Tetragonal GdCuMnGe2 from first principles

This crystal was modelled from YCuMnGe2 (I-4m2) by replacing Y by Gd.

How was it computed?
PBEsol: plane-wave DFT, gave the structure
HSE06: hybrid DFT, relaxed for itself
PET-OMat-S: machine-learned potential, relaxed for itself

Computing times, on virtual CPUs of a shared AMD EPYC server
Method | k-points | One run
PBEsol | 9×9×9 | 84 s on 2 CPUs
r2SCAN | 9×9×9 | 59 s on 1 CPU
HSE06 | 7×7×7 | 44 s on 8 CPUs
PET-OMat-S | n/a | under 1 s on 1 CPU
PBEsol+DMFT (w2dynamics) | 12×12×12 | not given
One run is the wall time to compute the 5-atom cell from scratch, at fixed geometry with those k-points, plus any analysis of its bands, orbitals and charges, which differs between methods. DMFT's k-points and times are for primitive cells, which can have fewer atoms, and one run covers its bands and all the iterations of its loop.

The formation energy's elemental references include antiferromagnetic fcc Mn. PBEsol: Without U the 4f levels lie too near the Fermi level. HSE06: An open 4f shell can settle in one of several states, which need not be the lowest. HSE06 tends to make a metal's bands too wide and its moments too large, so a GGA is often nearer to measurement. Bulk GdCuMnGe2 was computed with parallel spins. At its relaxed geometry under PBEsol, the lower of two antiparallel starts ends about 25 meV per magnetic atom higher, and no other order was tried.

Where are the atoms?
data_GdCuMnGe2
_symmetry_space_group_name_H-M 'I-4m2'
_symmetry_Int_Tables_number 119
_cell_length_a 4.007
_cell_length_b 4.007
_cell_length_c 10.477
_cell_angle_alpha 90
_cell_angle_beta 90
_cell_angle_gamma 90
loop_
_atom_site_label
_atom_site_fract_x
_atom_site_fract_y
_atom_site_fract_z
Mn1 0 0.5 0.25
Cu1 0.5 0 0.25
Ge1 0 0 0.3803
Gd1 0 0 0

What is known of its stability?
At 0 K, PBEsol finds no imaginary vibration at the zone centre.

What does the calculation predict?
Method | Formation energy (eV/atom) | Spin moment per atom (μB) | Volume per atom (Å³) | Bulk modulus (GPa)
PBEsol | −0.498 | 2.03 | 16.83 | 106
HSE06 | −0.530 | 2.23 | 18.17 | 90
PET-OMat-S | −0.471 | n/a | 17.57 | 87

It has no band gap in PBEsol, and the states at the Fermi level are mainly Mn d and Gd d. It has none in HSE06 either. Dynamical mean-field theory (PBEsol+DMFT in w2dynamics; U = 6 eV and J = 0.76 eV on Mn d; no 4f states) describes the paramagnet at 600 K. Such results depend on U and J. The paramagnet is a bad metal, in which d electrons of Mn scatter too strongly to form quasiparticles, so it has no mass enhancement. It has unscreened d moments of up to 2.9 μB.